Relaxed structures from a DFT study of H on Sb's site in AlSb (F-43m)

They can include metastable forms and reference structures, such as a clean host or a free molecule. Learned potentials proposed many of the starting structures, and made any amorphous part.

A periodic cell (Al64HSb63), relaxed in r2SCAN+rVV10:
128
Lattice="-12.3163 0 12.3163 0 12.3163 12.3163 -12.3163 12.3163 0" pbc="T T T"
Al -9.242 6.185 3.07
Al -12.31 9.287 3.084
Sb -13.73 13.81 4.519
Sb -4.582 4.61 4.581
Sb -7.697 7.73 4.596
Sb -10.773 10.866 4.59
Al -12.325 6.175 6.149
Al -6.133 6.173 6.104
Al -9.242 9.283 6.116
Al -6.18 12.315 6.144
Al -15.295 15.386 6.054
Al -6.167 0.007 6.158
Al -15.399 9.248 6.182
Al -12.335 12.288 6.203
Sb -7.681 4.627 7.649
Sb -16.868 13.855 7.635
Sb -10.779 7.724 7.673
Sb -4.616 7.696 7.675
Sb -7.709 10.783 7.697
Sb -10.765 13.872 7.695
Sb -13.834 16.926 7.669
Sb -13.867 10.761 7.755
Al -6.102 3.102 9.165
Al -9.227 6.164 9.19
Al -3.059 6.16 9.2
Al -6.17 9.226 9.216
Al -9.239 12.33 9.242
Al -3.141 12.295 9.164
Al -12.3 15.405 9.236
Al -15.401 6.166 9.263
Al -12.311 9.215 9.274
Al -18.482 9.262 9.261
Al -15.404 12.326 9.266
Al -6.146 15.413 9.275
Sb -10.825 4.618 10.738
Sb -19.963 13.822 10.724
Sb -13.843 7.667 10.821
Sb -7.71 7.687 10.767
Sb -16.951 10.793 10.818
Sb -10.768 10.78 10.787
Sb -4.639 10.769 10.758
Sb -13.846 13.871 10.781
Sb -7.698 13.863 10.791
Sb -16.914 16.938 10.757
Sb -10.775 16.96 10.784
Sb -13.853 20.018 10.758
Al -8.978 3.316 12.076
Al -15.349 3.11 12.342
Al -18.482 6.207 12.329
Al -6.149 6.155 12.29
Al -15.394 9.233 12.328
Al -9.239 9.228 12.322
Al -3.099 9.222 12.288
Al -12.31 12.324 12.32
Al -6.151 12.319 12.319
Al -0.169 12.435 12.328
Al -15.381 15.409 12.319
Al -9.233 15.417 12.319
Al -12.311 18.502 12.321
Al -12.338 6.096 12.383
Al -21.574 9.359 12.371
Al -18.496 12.314 12.381
H -24.224 13.592 13.356
Sb -4.6 13.857 13.847
Sb -13.898 23.079 13.842
Sb -13.599 4.348 13.949
Sb -16.917 7.702 13.891
Sb -10.769 7.679 13.857
Sb -13.847 10.783 13.857
Sb -7.69 10.769 13.851
Sb -16.921 13.873 13.861
Sb -10.772 13.871 13.854
Sb -19.985 16.949 13.92
Sb -13.853 16.959 13.86
Sb -7.695 16.959 13.857
Sb -16.948 20.009 13.851
Sb -10.779 20.057 13.856
Sb -20.218 11.03 13.96
Al -24.051 14.755 15.19
Al -15.274 6.043 15.334
Al -12.309 9.229 15.387
Al -18.552 9.341 15.357
Al -15.388 12.321 15.397
Al -9.235 12.315 15.382
Al -21.92 12.821 15.405
Al -18.446 15.375 15.445
Al -12.315 15.408 15.391
Al -6.147 15.396 15.374
Al -21.592 18.459 15.449
Al -15.389 18.496 15.401
Al -18.484 21.544 15.403
Al -15.403 24.617 15.408
Sb -13.838 7.662 16.903
Sb -16.944 10.788 16.923
Sb -10.771 10.777 16.922
Sb -13.857 13.872 16.93
Sb -7.693 13.859 16.916
Sb -23.114 16.81 16.863
Sb -16.928 16.967 16.949
Sb -10.782 16.959 16.925
Sb -13.853 20.052 16.935
Sb -20.03 13.894 16.976
Sb -20.018 20.008 16.95
Sb -16.95 23.086 16.95
Al -15.395 9.213 18.429
Al -9.236 15.403 18.441
Al -24.599 18.429 18.422
Al -9.239 9.245 18.48
Al -12.323 12.312 18.452
Al -15.399 15.403 18.476
Al -21.521 15.469 18.52
Al -18.473 18.489 18.507
Sb -13.871 10.769 19.978
Sb -16.977 13.878 19.987
Sb -10.778 13.863 19.979
Sb -13.866 16.959 20.012
Sb -23.106 20.027 20.01
Sb -16.938 20.032 20.043
Sb -20.025 23.109 20.028
Sb -20.002 16.99 20.09
Al -9.282 12.321 21.544
Al -12.35 15.362 21.509
Al -12.321 9.283 21.565
Al -21.557 18.541 21.597
Sb -13.966 13.867 22.996
Sb -16.931 16.961 23.14
Sb -20.04 20.102 23.152
Sb -23.153 23.201 23.161

A periodic cell (Al64HSb63), relaxed in r2SCAN+rVV10:
128
Lattice="-12.3163 0 12.3163 0 12.3163 12.3163 -12.3163 12.3163 0" pbc="T T T"
Al -12.296 9.35 3.027
Al -9.241 6.181 3.071
Al -3.096 6.161 3.09
Al -6.155 9.236 3.099
Al -0.256 3.31 3.313
Sb -4.637 4.617 4.623
Sb -7.699 7.7 4.633
Sb -10.723 10.86 4.572
Sb -13.901 13.813 4.664
Al -12.31 6.209 6.108
Al -3.131 3.098 6.214
Al -6.173 6.154 6.182
Al -3.069 9.217 6.169
Al -9.231 9.269 6.154
Al -12.273 12.313 6.173
Al -6.092 12.29 6.231
Al -9.2 15.357 6.203
Al -12.326 18.473 6.192
Sb -7.712 4.603 7.709
Sb -10.764 7.694 7.698
Sb -4.619 7.686 7.713
Sb -13.848 10.783 7.683
Sb -7.678 10.763 7.733
Sb -16.994 13.847 7.742
Sb -10.773 13.857 7.733
Sb -13.87 16.938 7.734
Al -12.315 9.231 9.226
Al -15.389 12.317 9.232
Al -9.261 6.105 9.274
Al -6.154 9.205 9.278
Al -9.227 12.304 9.259
Al -18.567 15.378 9.319
Al -12.319 15.398 9.266
Al -15.418 18.479 9.283
Sb -10.764 4.503 10.822
Sb -7.709 7.649 10.8
Sb -13.858 7.686 10.757
Sb -16.931 10.77 10.755
Sb -10.78 10.762 10.781
Sb -4.603 10.778 10.785
Sb -13.862 13.853 10.79
Sb -7.695 13.868 10.779
Sb -16.97 16.914 10.802
Sb -10.775 16.955 10.782
Sb -13.853 20.038 10.79
Sb -20.138 13.809 10.851
Al -11.93 0.504 12.296
Al -12.282 6.141 12.258
Al -18.482 6.177 12.305
Al -15.396 9.227 12.3
Al -9.241 9.214 12.316
Al -21.559 9.288 12.31
Al -18.477 12.304 12.3
Al -12.317 12.306 12.317
Al -6.16 12.313 12.308
Al -15.406 15.391 12.332
Al -9.238 15.406 12.314
Al -12.309 18.498 12.324
Al -15.308 21.649 12.349
Al -18.588 18.348 12.368
Al -22.136 14.792 12.468
Sb -13.637 23.341 13.744
Sb -13.885 4.631 13.788
Sb -10.785 7.671 13.849
Sb -13.865 10.764 13.847
Sb -7.7 10.768 13.843
Sb -10.778 13.859 13.844
Sb -4.627 13.866 13.844
Sb -20.269 16.655 13.754
Sb -13.854 16.949 13.85
Sb -7.7 16.956 13.847
Sb -16.945 20.006 13.812
Sb -16.938 7.702 13.856
Sb -19.993 10.782 13.871
Sb -16.955 13.854 13.859
Sb -10.773 20.054 13.853
H -22.067 13.563 14.433
Al -3.049 12.306 15.319
Al -21.533 18.403 15.318
Al -12.317 9.224 15.38
Al -6.154 9.22 15.373
Al -15.403 12.313 15.385
Al -9.238 12.311 15.377
Al -21.418 12.427 15.411
Al -18.526 15.415 15.368
Al -12.316 15.403 15.383
Al -6.171 15.401 15.382
Al -15.386 18.511 15.379
Sb -13.845 7.68 16.934
Sb -16.915 10.765 16.949
Sb -10.781 10.771 16.914
Sb -13.856 13.854 16.914
Sb -7.705 13.86 16.917
Sb -10.775 16.947 16.919
Sb -16.942 16.951 16.884
Sb -20.024 19.971 16.878
Sb -13.828 20.089 16.874
Sb -16.909 23.097 16.88
Sb -19.905 13.857 17.035
Sb -23.041 16.925 16.967
Al -9.239 9.204 18.424
Al -6.143 12.315 18.429
Al -15.409 15.403 18.43
Al -18.468 18.475 18.445
Al -15.386 21.567 18.446
Al -12.315 12.317 18.458
Al -9.249 15.393 18.465
Sb -13.869 16.978 19.929
Sb -19.998 23.066 19.938
Sb -13.847 10.774 20.006
Sb -16.89 13.872 20.042
Sb -10.789 13.859 20.002
Sb -20.003 16.957 20.017
Sb -23.089 20.032 20.028
Sb -16.932 20.024 19.982
Al -9.213 12.277 21.49
Al -12.351 15.455 21.492
Al -15.395 18.478 21.515
Al -18.473 21.558 21.523
Al -12.311 9.276 21.583
Al -15.369 12.308 21.565
Al -18.469 15.399 21.55
Al -21.546 18.489 21.561
Sb -13.833 13.885 23.052
Sb -16.939 16.96 23.078
Sb -20.018 20.05 23.091
Sb -23.093 23.176 23.108
Al -15.418 15.369 24.579

A periodic cell (Al27HSb26), relaxed in r2SCAN+rVV10:
54
Lattice="9.2372 0 -9.2372 0 9.2372 -9.2372 9.2372 9.2372 0" pbc="T T T"
Al 12.343 12.351 -18.305
H 10.435 9.59 -17.296
Sb 16.884 16.876 -16.917
Sb 13.902 13.896 -16.847
Al 11.903 9.674 -15.782
Al 9.226 6.153 -15.366
Al 6.18 9.258 -15.393
Al 9.46 12.306 -15.389
Al 15.414 12.305 -15.316
Al 12.359 15.47 -15.348
Sb 10.752 7.854 -13.99
Sb 13.77 10.72 -13.941
Sb 7.755 10.814 -13.891
Sb 16.976 13.839 -13.786
Sb 10.858 13.895 -13.811
Sb 13.912 16.983 -13.802
Al 12.291 6.263 -12.383
Al 6.196 6.162 -12.279
Al 9.242 9.261 -12.307
Al 15.397 9.288 -12.32
Al 12.396 12.311 -12.3
Al 9.278 3.061 -12.241
Sb 13.847 7.731 -10.792
Sb 10.791 10.809 -10.774
Sb 7.684 13.85 -10.783
Sb 10.795 16.868 -10.833
Sb 10.821 4.632 -10.725
Sb 7.723 7.719 -10.746
Sb 17.034 10.715 -10.682
Sb 4.584 10.805 -10.725
Sb 13.932 13.837 -10.735
Al 3.115 6.154 -9.251
Al 6.243 3.062 -9.195
Al 9.261 6.176 -9.207
Al 6.166 9.261 -9.225
Al 12.324 9.266 -9.23
Al 9.247 12.335 -9.23
Al 9.32 18.299 -9.164
Sb 10.802 7.728 -7.676
Sb 4.476 7.863 -7.715
Sb 7.705 10.809 -7.685
Sb 13.872 10.796 -7.687
Sb 10.78 13.885 -7.699
Sb 7.769 4.613 -7.641
Al 3.075 3.096 -6.165
Al 6.094 6.258 -6.188
Al 9.245 9.262 -6.153
Sb 4.593 4.676 -4.645
Sb 7.684 7.727 -4.63
Sb 10.788 10.795 -4.607
Al 3.077 0.015 -3.062
Al 6.131 3.129 -3.107
Al 9.199 6.148 -3.111
Al 6.126 6.155 -0.035

A periodic cell (Al27HSb26, charge -3, atomic moments summing to 0.4 μB), relaxed in r2SCAN+rVV10:
54
Lattice="9.2372 0 -9.2372 0 9.2372 -9.2372 9.2372 9.2372 0" pbc="T T T"
Al 15.379 15.417 -18.386
Al 11.945 11.795 -18.197
Al 9.748 9.859 -18.071
Sb 13.727 13.703 -17.022
Sb 17.007 17.08 -16.993
Al 11.856 9.835 -15.791
Al 9.599 11.836 -15.654
Al 9.219 6.283 -15.369
Al 15.341 12.326 -15.375
Al 12.303 15.288 -15.403
Al 15.406 18.445 -15.384
Sb 10.835 7.824 -13.89
Sb 13.777 10.725 -13.918
Sb 7.735 10.763 -13.865
Sb 10.703 13.75 -13.914
Sb 16.944 13.871 -13.877
Sb 13.841 16.879 -13.884
Al 9.213 3.102 -12.275
Al 6.164 6.145 -12.306
Al 12.27 6.191 -12.291
Al 9.236 9.204 -12.289
Al 15.401 9.319 -12.3
Al 12.345 12.333 -12.336
Al 9.301 15.437 -12.3
Al 12.339 18.442 -12.322
Sb 13.873 7.713 -10.766
Sb 4.603 10.768 -10.752
Sb 10.778 10.799 -10.761
Sb 7.705 13.911 -10.752
Sb 10.854 4.507 -10.687
Sb 7.723 7.646 -10.731
Sb 17.02 10.734 -10.693
Sb 13.853 13.872 -10.74
Sb 10.741 17.073 -10.709
Al 6.218 3.096 -9.238
Al 9.262 6.061 -9.208
Al 3.11 6.279 -9.239
Al 6.168 9.218 -9.231
Al 12.325 9.249 -9.22
Al 9.26 12.364 -9.21
Sb 10.784 7.682 -7.685
H 1.519 9.107 -7.658
Sb 7.707 10.802 -7.69
Sb 13.867 10.805 -7.678
Sb 10.785 13.953 -7.683
Sb 7.819 4.492 -7.597
Sb 4.562 7.848 -7.627
Al 3.077 3.129 -6.157
Al 6.181 6.194 -6.201
Al 9.249 9.25 -6.144
Sb 4.629 4.671 -4.608
Sb 7.699 7.718 -4.595
Sb 10.792 10.806 -4.605
Al 6.175 3.111 -3.067

A periodic cell (Al27HSb26, charge -3, atomic moments summing to 0.4 μB), relaxed in r2SCAN+rVV10:
54
Lattice="9.2372 0 -9.2372 0 9.2372 -9.2372 9.2372 9.2372 0" pbc="T T T"
Al 15.346 15.377 -18.397
Al 9.649 9.638 -18.228
Al 11.547 11.662 -17.724
Sb 13.672 13.712 -17.039
Sb 17.014 17.028 -17.038
H 10.625 9.352 -16.728
Al 12.092 9.583 -15.75
Al 9.601 12.254 -15.749
Al 9.247 6.272 -15.391
Al 6.245 9.259 -15.437
Al 15.342 12.389 -15.415
Al 12.373 15.39 -15.417
Sb 7.871 10.854 -14.017
Sb 10.894 7.766 -13.892
Sb 13.811 10.762 -13.929
Sb 10.759 13.903 -13.886
Sb 16.965 13.886 -13.886
Sb 13.899 16.984 -13.897
Al 9.292 9.261 -12.389
Al 12.343 12.36 -12.372
Al 9.255 3.159 -12.253
Al 6.194 6.197 -12.347
Al 3.17 9.29 -12.301
Al 15.397 9.337 -12.297
Al 6.222 12.31 -12.349
Al 12.27 6.133 -12.229
Sb 13.88 7.717 -10.774
Sb 7.739 7.753 -10.816
Sb 10.799 10.825 -10.794
Sb 7.705 13.915 -10.779
Sb 13.886 13.891 -10.799
Sb 17.016 10.77 -10.717
Sb 4.57 10.893 -10.707
Sb 10.806 17.062 -10.74
Sb 10.868 4.49 -10.58
Al 6.223 3.129 -9.252
Al 3.122 6.233 -9.268
Al 9.261 6.172 -9.279
Al 6.161 9.293 -9.305
Al 12.34 9.274 -9.239
Al 9.259 12.37 -9.239
Sb 7.739 4.673 -7.669
Sb 10.791 7.736 -7.694
Sb 4.606 7.811 -7.707
Sb 7.699 10.829 -7.707
Sb 13.888 10.832 -7.701
Sb 10.802 13.935 -7.703
Al 3.099 3.137 -6.154
Al 6.152 6.247 -6.161
Al 9.262 9.306 -6.155
Sb 4.644 4.672 -4.594
Sb 7.709 7.773 -4.599
Sb 10.805 10.836 -4.592
Al 9.281 6.247 -3.047

A periodic cell (Al64HSb63, charge -1, atomic moments summing to 0.3 μB), relaxed in r2SCAN+rVV10:
128
Lattice="-12.3163 0 12.3163 0 12.3163 12.3163 -12.3163 12.3163 0" pbc="T T T"
Al -9.447 12.234 2.877
Al -6.133 3.064 3.072
Al -6.154 9.198 3.087
Al -15.305 12.343 3.07
Sb -13.601 13.946 4.369
Sb -4.586 4.601 4.61
Sb -7.688 7.648 4.63
Sb -10.784 10.711 4.622
Al -12.312 12.336 6.077
Al -15.28 15.361 6.053
Al -9.244 3.063 6.181
Al -6.142 6.113 6.176
Al -9.231 9.195 6.165
Al -3.086 9.245 6.167
Al -18.456 12.329 6.172
Sb -7.708 4.601 7.73
Sb -10.788 7.672 7.718
Sb -4.62 7.685 7.699
Sb -13.859 10.818 7.652
Sb -7.703 10.771 7.682
Sb -16.934 13.903 7.699
Sb -10.775 13.855 7.659
Sb -13.844 16.929 7.671
Al -6.151 9.245 9.232
Al -12.325 9.273 9.203
Al -15.415 12.32 9.219
Al -9.24 12.323 9.215
Al -12.313 15.382 9.214
Al -15.407 18.444 9.228
Al -12.33 3.069 9.302
Al -9.249 6.133 9.283
Al -21.56 12.34 9.322
Al -12.313 21.553 9.264
Al -18.583 15.359 9.353
Sb -13.892 7.766 10.742
Sb -10.794 4.614 10.847
Sb -7.704 7.716 10.774
Sb -16.983 10.819 10.774
Sb -10.782 10.794 10.764
Sb -4.601 10.775 10.779
Sb -13.872 13.861 10.762
Sb -7.686 13.851 10.761
Sb -16.964 16.926 10.789
Sb -10.775 16.918 10.761
Sb -13.86 19.983 10.772
Sb -20.268 13.945 11.031
Al -15.327 3.069 12.305
Al -6.203 6.147 12.323
Al -12.358 6.224 12.275
Al -15.431 9.274 12.308
Al -9.243 9.258 12.316
Al -18.559 12.336 12.319
Al -12.328 12.327 12.305
Al -6.137 12.325 12.316
Al -15.42 15.381 12.32
Al -9.23 15.384 12.303
Al -12.316 18.448 12.316
Al -6.133 18.441 12.306
Al -9.218 21.5 12.292
Al -15.366 21.556 12.319
Al -24.348 12.405 12.585
Al -9.757 3.038 12.796
Sb -13.783 4.613 13.843
Sb -16.914 7.674 13.848
Sb -10.783 13.861 13.85
Sb -4.578 13.857 13.848
Sb -20.108 16.933 13.846
Sb -13.794 23.095 13.85
Sb -10.782 7.721 13.852
Sb -20.016 10.715 13.851
Sb -13.869 10.794 13.851
Sb -7.693 10.797 13.854
Sb -16.977 13.854 13.856
Sb -13.871 16.917 13.855
Sb -7.685 16.913 13.851
Sb -16.948 20.015 13.854
Sb -10.776 19.986 13.856
H -22.999 12.546 13.95
Al -24.15 15.363 14.897
Al -15.349 6.134 15.387
Al -9.203 6.226 15.428
Al -12.318 9.259 15.39
Al -6.126 9.284 15.399
Al -15.42 12.323 15.392
Al -9.234 12.332 15.398
Al -18.559 15.39 15.374
Al -12.33 15.384 15.402
Al -15.432 18.444 15.393
Al -9.237 18.443 15.394
Al -12.341 21.501 15.412
Sb -20.156 13.788 16.794
Sb -13.858 7.718 16.931
Sb -16.952 10.771 16.93
Sb -10.779 10.797 16.939
Sb -13.872 13.849 16.945
Sb -7.688 13.863 16.943
Sb -23.098 16.942 16.853
Sb -16.982 16.902 16.925
Sb -10.781 16.913 16.945
Sb -13.883 19.963 16.947
Sb -16.888 23.145 16.931
Sb -19.987 20.09 16.958
Al -12.308 6.153 18.437
Al -18.546 12.331 18.405
Al -21.572 15.39 18.395
Al -9.23 9.284 18.502
Al -12.317 12.325 18.495
Al -15.423 15.387 18.48
Al -12.328 18.441 18.494
Al -18.485 18.478 18.464
Al -15.395 21.553 18.466
Sb -13.853 10.774 20.03
Sb -16.952 13.814 19.996
Sb -20.021 16.904 19.971
Sb -13.868 16.904 20.036
Sb -23.09 20.02 20.001
Sb -16.942 20.017 20.003
Sb -10.784 13.857 20.053
Sb -20.014 23.144 20.056
Al -18.465 15.387 21.527
Al -21.553 18.446 21.518
Al -15.4 18.479 21.547
Al -15.356 12.339 21.592
Al -18.481 21.552 21.551
Sb -16.908 16.904 23.082
Sb -19.997 19.963 23.068
Sb -23.094 23.088 23.147
Sb -13.746 13.776 23.202

A periodic cell (Al64HSb63, charge -1, atomic moments summing to 0.3 μB), relaxed in r2SCAN+rVV10:
128
Lattice="-12.3163 0 12.3163 0 12.3163 12.3163 -12.3163 12.3163 0" pbc="T T T"
Al -9.26 9.3 0.044
Al -12.312 9.251 3.081
Al -15.342 12.324 3.099
Sb -13.59 13.879 4.378
Sb -4.564 4.582 4.582
Sb -7.691 7.683 4.609
Sb -10.771 10.813 4.6
Al -15.26 15.321 6.015
Al -6.124 6.125 6.123
Al -9.239 9.239 6.131
Al -12.344 12.314 6.136
Al -6.165 12.306 6.14
Al -12.318 6.163 6.164
Al -15.394 9.249 6.176
Al -18.476 12.317 6.177
Sb -13.826 16.893 7.635
Sb -7.687 4.607 7.682
Sb -10.774 7.701 7.702
Sb -4.611 7.675 7.675
Sb -13.866 10.791 7.722
Sb -7.703 10.77 7.686
Sb -16.909 13.874 7.673
Sb -10.765 13.856 7.669
Al -9.236 6.131 9.236
Al -12.316 9.241 9.249
Al -6.164 9.216 9.214
Al -0.006 9.22 9.22
Al -9.238 12.324 9.225
Al -3.106 12.29 9.187
Al -12.302 15.381 9.218
Al -15.383 18.424 9.183
Al -9.263 0.041 9.304
Al -12.315 3.082 9.252
Al -15.395 6.175 9.257
Al -18.487 9.26 9.261
Al -15.421 12.323 9.256
Al -18.528 15.373 9.28
Sb -13.862 19.973 10.743
Sb -10.772 4.604 10.813
Sb -13.862 7.716 10.801
Sb -7.702 7.687 10.768
Sb -16.984 10.816 10.818
Sb -10.764 10.781 10.781
Sb -4.628 10.758 10.756
Sb -13.853 13.863 10.777
Sb -7.685 13.85 10.775
Sb -16.932 16.917 10.761
Sb -10.773 16.93 10.768
Sb -20.175 13.942 10.941
Al -15.333 3.11 12.341
Al -12.346 6.126 12.331
Al -6.161 6.14 12.299
Al -18.472 6.177 12.32
Al -9.237 9.227 12.325
Al -3.104 9.183 12.281
Al -15.421 9.253 12.328
Al -12.315 12.318 12.317
Al -6.137 12.317 12.317
Al -0.156 12.322 12.313
Al -15.401 15.389 12.322
Al -9.229 15.394 12.31
Al -12.316 18.463 12.311
Al -18.561 12.348 12.353
Al -21.813 15.413 12.662
H -24.129 13.403 13.369
Sb -4.579 13.847 13.846
Sb -13.916 23.026 13.844
Sb -13.585 4.377 13.913
Sb -16.911 7.675 13.883
Sb -10.764 7.675 13.857
Sb -13.855 10.782 13.863
Sb -7.684 10.776 13.851
Sb -20.175 10.938 13.944
Sb -16.953 13.863 13.864
Sb -10.77 13.858 13.856
Sb -13.863 16.936 13.859
Sb -7.686 16.929 13.851
Sb -20.007 16.963 13.886
Sb -16.952 19.996 13.855
Sb -10.787 20.013 13.854
Al -23.722 14.786 14.794
Al -15.266 6.022 15.32
Al -12.304 9.223 15.382
Al -18.532 9.282 15.37
Al -15.402 12.323 15.395
Al -9.23 12.312 15.392
Al -21.825 12.67 15.392
Al -18.474 15.414 15.421
Al -12.316 15.396 15.396
Al -6.136 15.376 15.378
Al -15.391 18.483 15.405
Al -9.239 18.467 15.385
Al -18.455 21.569 15.404
Al -21.529 18.488 15.455
Sb -23.083 16.781 16.769
Sb -13.83 7.643 16.895
Sb -16.938 10.765 16.921
Sb -10.774 10.775 16.929
Sb -13.863 13.863 16.938
Sb -7.688 13.852 16.931
Sb -10.777 16.938 16.94
Sb -13.853 20.029 16.945
Sb -16.92 23.115 16.949
Sb -20.013 13.879 16.957
Sb -16.928 16.956 16.955
Sb -19.996 20.061 16.97
Al -15.385 9.19 18.428
Al -24.577 18.367 18.361
Al -12.317 12.314 18.466
Al -15.392 15.406 18.486
Al -9.238 15.384 18.47
Al -21.534 15.453 18.476
Al -18.47 18.496 18.5
Al -21.554 21.579 18.506
Sb -13.863 10.75 19.978
Sb -16.952 13.857 19.995
Sb -10.786 13.857 20.017
Sb -13.855 16.948 20.031
Sb -23.105 19.976 19.973
Sb -16.936 20.038 20.041
Sb -20 16.963 20.055
Sb -20.036 23.136 20.064
Al -18.456 15.403 21.571
Al -21.552 18.506 21.574
Sb -13.923 13.853 23.028
Sb -16.919 16.944 23.119
Sb -20.033 20.062 23.134
Sb -23.147 23.124 23.127

A periodic cell (Al27HSb26, charge +1, atomic moments summing to 0.3 μB), relaxed in r2SCAN+rVV10:
54
Lattice="9.2372 0 -9.2372 0 9.2372 -9.2372 9.2372 9.2372 0" pbc="T T T"
H 9.831 10.514 -17.196
Sb 13.904 13.891 -16.854
Sb 16.908 16.948 -16.917
Al 9.336 12.142 -15.509
Al 12.284 15.393 -15.355
Sb 10.738 7.698 -13.859
Sb 7.729 10.725 -13.899
Sb 10.735 13.806 -13.883
Sb 13.904 10.829 -13.792
Sb 16.94 13.885 -13.828
Sb 13.813 16.931 -13.809
Al 6.139 6.164 -12.294
Al 9.232 9.234 -12.277
Al 12.295 12.341 -12.297
Al 9.269 15.43 -12.268
Sb 10.735 4.623 -10.802
Sb 7.691 7.687 -10.754
Sb 13.842 7.692 -10.769
Sb 4.667 10.747 -10.796
Sb 10.784 10.774 -10.767
Sb 16.907 10.784 -10.772
Sb 7.72 13.86 -10.77
Sb 13.822 13.888 -10.758
Sb 10.731 17.051 -10.654
Al 15.361 12.32 -9.253
Al 3.041 6.187 -9.224
Al 9.233 6.155 -9.211
Al 6.189 9.238 -9.197
Al 12.313 9.234 -9.224
Al 9.252 12.315 -9.232
Al 9.185 0.172 -9.078
Sb 7.75 4.53 -7.708
Sb 4.633 7.686 -7.686
Sb 10.783 7.688 -7.69
Sb 7.732 10.776 -7.681
Sb 13.853 10.773 -7.694
Sb 10.775 13.859 -7.689
Al 12.315 12.308 -6.166
Al 9.217 15.389 -6.179
Al 6.212 6.112 -6.141
Al 9.252 9.219 -6.146
Al 15.343 9.205 -6.138
Al 6.216 12.305 -6.135
Al 3.228 9.159 -5.981
Sb 4.624 4.605 -4.63
Sb 7.717 7.682 -4.608
Sb 10.777 10.781 -4.622
Al 6.217 3.102 -3.116
Al 3.099 6.16 -3.097
Al 6.175 9.203 -3.059
Al 9.213 12.282 -3.092
Al 12.27 9.243 -3.049
Al 3.312 3.308 -0.179
Al 6.175 6.168 -0.013

A periodic cell (Al27HSb26), relaxed in r2SCAN+rVV10:
54
Lattice="9.2372 0 -9.2372 0 9.2372 -9.2372 9.2372 9.2372 0" pbc="T T T"
Al 15.373 15.375 -18.372
Sb 13.613 13.608 -17.078
Sb 17.114 17.135 -17.048
H 11.582 10.361 -16.226
Al 12.318 15.302 -15.475
Al 9.228 6.25 -15.439
Al 15.297 12.322 -15.438
Al 12.377 9.29 -15.31
Sb 16.887 13.898 -13.978
Sb 13.869 16.883 -13.974
Sb 10.802 7.698 -13.833
Sb 7.632 10.722 -13.781
Sb 13.932 10.762 -13.754
Sb 10.819 13.871 -13.774
Al 18.404 12.372 -12.406
Al 15.39 15.394 -12.367
Al 12.309 6.127 -12.263
Al 9.265 9.215 -12.277
Al 12.342 12.273 -12.256
Al 6.08 12.329 -12.211
Al 9.227 15.433 -12.229
Sb 10.741 4.539 -10.771
Sb 7.671 7.686 -10.787
Sb 16.971 10.804 -10.796
Sb 13.851 13.897 -10.776
Sb 10.798 17.021 -10.755
Sb 13.861 7.663 -10.723
Sb 4.505 10.714 -10.739
Sb 10.765 10.774 -10.727
Sb 7.676 13.863 -10.717
Al 9.244 6.148 -9.274
Al 15.369 12.29 -9.282
Al 9.64 0.502 -9.231
Al 11.744 2.553 -9.199
Al 3.071 6.196 -9.231
Al 6.134 9.22 -9.234
Al 12.309 9.213 -9.212
Al 9.222 12.315 -9.191
Sb 7.667 4.615 -7.739
Sb 4.612 7.702 -7.656
Sb 10.754 7.672 -7.692
Sb 7.659 10.77 -7.688
Sb 13.842 10.787 -7.7
Sb 10.771 13.889 -7.693
Al 9.223 9.235 -6.163
Al 15.428 9.219 -6.236
Al 12.293 12.321 -6.161
Al 6.143 6.154 -6.12
Al 8.983 3.31 -5.878
Sb 4.601 4.602 -4.595
Sb 7.71 7.683 -4.599
Sb 10.758 10.779 -4.628
Al 12.344 9.179 -3.176
Al 6.201 9.195 -3.002

A periodic cell (Al27HSb26, charge +2), relaxed in HSE06:
54
Lattice="9.2372 0 -9.2372 0 9.2372 -9.2372 9.2372 9.2372 0" pbc="T T T"
Al 12.229 12.249 -18.388
H 11.278 11.329 -17.442
Sb 13.824 13.833 -16.95
Sb 16.896 16.886 -16.897
Sb 10.736 7.654 -13.825
Sb 7.677 10.726 -13.837
Sb 13.89 10.855 -13.828
Sb 10.848 13.891 -13.826
Sb 16.93 13.865 -13.848
Sb 13.857 16.944 -13.848
Al 6.167 6.177 -12.319
Al 9.258 9.246 -12.276
Al 12.305 12.305 -12.256
Sb 7.697 7.709 -10.777
Sb 13.856 7.702 -10.78
Sb 16.911 10.851 -10.808
Sb 7.702 13.847 -10.78
Sb 13.864 13.879 -10.778
Sb 10.834 16.913 -10.799
Sb 10.792 4.6 -10.747
Sb 4.584 10.791 -10.74
Sb 10.778 10.772 -10.745
Al 9.27 6.189 -9.264
Al 6.179 9.274 -9.256
Al 12.312 9.214 -9.232
Al 9.219 12.302 -9.234
Al 15.341 12.301 -9.22
Al 12.29 15.342 -9.211
Sb 7.673 4.652 -7.767
Sb 4.643 7.675 -7.757
Sb 10.772 7.703 -7.689
Sb 7.698 10.776 -7.687
Sb 13.826 10.769 -7.698
Sb 10.771 13.814 -7.693
Al 12.347 6.187 -6.186
Al 9.243 9.244 -6.16
Al 15.355 9.241 -6.176
Al 6.18 12.351 -6.193
Al 9.25 15.344 -6.173
Al 3.076 3.064 -6.141
Al 6.161 6.157 -6.137
Al 8.958 3.387 -5.874
Al 3.405 8.932 -5.834
Sb 4.62 4.611 -4.625
Sb 7.704 7.708 -4.622
Sb 10.77 10.775 -4.616
Al 3.099 0.035 -3.095
Al 0.037 3.113 -3.099
Al 6.13 3.084 -3.053
Al 9.219 6.156 -3.079
Al 6.16 9.225 -3.08
Al 3.1 6.12 -3.05
Al 8.909 8.923 -0.326
Al 6.122 6.115 -0.025
